Relaxed structures: BaSnF4

Sheets with different numbers of (001) layers were taken from layered BaSnF4, stacked as in the bulk. Indices refer to the conventional cell of the ordered crystal (P4/nmm). Each sheet stands free in vacuum, and its atoms and in-plane lattice relaxed.

BaSnF4 (P4/nmm), relaxed in PBE+D3(BJ) (VASP):
{"group": "P4/nmm", "origin": 2, "cell": {"a": 4.399, "c": 10.788}, "sites": [["Ba", "2c", 0.25, 0.25, 0.6348], ["F", "2b", 0.25, 0.75, 0.5], ["F", "2c", 0.25, 0.25, 0.314], ["F", "4f", 0.25, 0.75, 0.1786], ["Sn", "2c", 0.25, 0.25, 0.119]]}

A sheet of BaSnF4 (P4/nmm), 2 layers, relaxed in PBE+D3(BJ) (VASP):
24
Lattice="4.3927 0 0 0 4.3927 0 0 0 32.1465" pbc="T T F"
Sn 0 2.196 6.501
F 0 0 7.144
F 2.196 2.196 7.144
F 0 2.196 8.61
Ba 2.196 0 9.185
F 0 0 10.648
F 2.196 2.196 10.648
Ba 0 2.196 12.111
F 2.196 0 12.672
F 0 0 14.132
F 2.196 2.196 14.132
Sn 2.196 0 14.778
Sn 0 2.196 17.368
F 0 0 18.015
F 2.196 2.196 18.015
F 0 2.196 19.474
Ba 2.196 0 20.035
F 0 0 21.499
F 2.196 2.196 21.499
Ba 0 2.196 22.962
F 2.196 0 23.537
F 0 0 25.003
F 2.196 2.196 25.003
Sn 2.196 0 25.646
